Hf2Zr2TaNbN6 (C2)

Hf2Zr2TaNbN6 was derived from HfZrNbN3 (Imm2; itself made from ZrN by substitution) by replacing 50% of the Nb by Ta in an ordered pattern.

How was it computed?
PBEsol: plane-wave DFT (VASP), gave the structure
SevenNet-0: machine-learned potential, relaxed for itself

Computing times, on virtual CPUs of a shared server
Method | k-points | One run
PBEsol (VASP) | 7×6×7 | 2.9 min on 6 CPUs
r2SCAN (VASP) | 7×6×7 | 2.7 min on 12 CPUs
SevenNet-0 | n/a | under 1 s on 1 CPU
One run is the wall time to compute the 12-atom cell from scratch, at fixed geometry with those k-points, plus any analysis of its bands, orbitals and charges, which differs between methods.

The density of states is a broadened average over interpolated bands, and can be 20% or more from the value at the Fermi level itself. The k-mesh alone can make changes of about 3% in the density of states, so its trend here is hardly resolved.

What does the calculation predict?
Method | Formation energy (eV/atom) | Volume per atom (Å³) | Density of states within 0.4 eV of E_F (states/eV per atom)
PBEsol | −1.716 | 11.19 | 0.33
SevenNet-0 | −1.501 | 11.66 | n/a

It has no band gap in PBEsol.

What is known of its stability?
At 0 K, SevenNet-0 finds it unstable, with imaginary vibration at the zone centre (down to 94i cm⁻¹).

Where are the atoms?
{"space_group": "C2 (No. 5)", "abc_angstrom": [5.471, 9.516, 5.468], "angles": [90, 109.32, 90], "sites": [["N", "4c", 0.2538, 0.2531, 0.2538], ["N", "4c", 0.2449, 0.0875, 0.7447], ["N", "4c", 0.2447, 0.9096, 0.25], ["Zr", "2b", 0, 0.5769, 0.5], ["Zr", "2a", 0, 0.0789, 0], ["Ta", "2b", 0, 0.9206, 0.5], ["Nb", "2a", 0, 0.4217, 0], ["Hf", "2b", 0, 0.2528, 0.5], ["Hf", "2a", 0, 0.7485, 0]]}